Relaxed structures: Ge3SSeTe

One point defect at a time was put into Ge3SSeTe: S-on-Se antisite; Ge-on-Te antisite; O interstitial. The perfect cell has 24 atoms. Its lattice was held, and the atoms relaxed.

A neutral S-on-Se antisite in Ge3SSeTe (Cm), 24-atom cell, relaxed in PBEsol (GPAW):
24
Lattice="0 -7.9206 0 -7.0502 3.9603 -0.1006 0.3006 -3.9603 -9.6115" pbc="T T T"
Ge -3.246 -5.946 -9.589
Ge 0.204 -3.96 -9.596
Ge -3.246 -1.975 -9.589
Ge 0.259 -7.921 -9.522
S -0.67 -9.906 -8.16
S -4.15 -7.921 -8.233
S -0.67 -5.935 -8.16
S -4.161 -3.96 -8.215
Ge -2.178 -7.921 -6.684
Ge -5.721 -5.957 -6.717
Ge -2.192 -3.96 -6.681
Ge -5.721 -1.964 -6.717
Te -6.709 -3.96 -5.004
Te -6.727 0 -4.969
Te -3.186 -5.946 -4.945
Te -3.186 -1.975 -4.945
Ge -4.604 -3.96 -3.139
Ge -4.613 0 -3.146
Ge -1.103 -6.006 -3.038
Ge -1.103 -1.915 -3.038
Se -2.067 -3.96 -1.585
Se -5.602 -1.983 -1.635
S -2.007 0 -1.598
Se -5.602 1.983 -1.635

A neutral Ge-on-Te antisite in Ge3SSeTe (Cm), 24-atom cell, relaxed in PBEsol (GPAW):
24
Lattice="0 -7.9206 0 -7.0502 3.9603 -0.1006 0.3006 -3.9603 -9.6115" pbc="T T T"
Ge -6.747 -3.96 -9.654
Ge -3.14 -5.778 -9.64
Ge 0.2 -3.96 -9.551
Ge -3.14 -2.143 -9.64
S -4.028 -3.96 -8.167
S -0.668 -9.99 -8.111
S -4.336 -7.921 -8.078
S -0.668 -5.851 -8.111
Ge -2.323 -7.921 -6.683
Ge -5.776 -6.176 -6.636
Ge -2.056 -3.96 -6.596
Ge -5.776 -1.744 -6.636
Te -6.722 -3.96 -4.984
Ge -6.779 0 -4.958
Te -3.224 -5.934 -4.912
Te -3.224 -1.986 -4.912
Ge -0.939 -5.763 -3.323
Ge -0.939 -2.158 -3.323
Ge -4.645 -3.96 -3.159
Ge -4.795 0 -3.246
Se -1.988 -3.96 -1.575
Se -5.59 -1.923 -1.591
Se -2.162 0 -1.563
Se -5.59 1.923 -1.591

A neutral O interstitial in Ge3SSeTe (Cm), 24-atom cell, relaxed in PBEsol (GPAW):
25
Lattice="0 -7.9206 0 -7.0502 3.9603 -0.1006 0.3006 -3.9603 -9.6115" pbc="T T T"
Ge -6.618 -7.806 -9.628
Ge -3.232 -5.956 -9.534
Ge -6.58 -3.971 -9.55
Ge -3.195 -1.983 -9.497
S -4.153 -7.849 -8.203
S -0.652 -5.942 -8.215
S -4.187 -4.06 -8.183
S -0.495 -9.899 -8.132
Ge -1.9 -7.764 -6.679
Ge -5.562 -5.958 -6.712
Ge -2.146 -3.923 -6.742
Ge -5.94 -1.978 -6.655
Te -3.435 -1.823 -5.43
Te -3.096 -5.886 -4.951
Te -6.684 -4.013 -4.964
Te -6.75 0.07 -4.968
O -2.797 -2.409 -3.596
Ge -4.551 0.086 -3.16
Ge -0.966 -5.989 -3.037
Ge -4.235 -3.833 -3.03
Ge -1.066 -2.066 -2.832
Se -5.561 -1.972 -1.637
Se -5.434 1.948 -1.57
Se -1.994 0.05 -1.521
Se -1.956 -4.102 -1.401
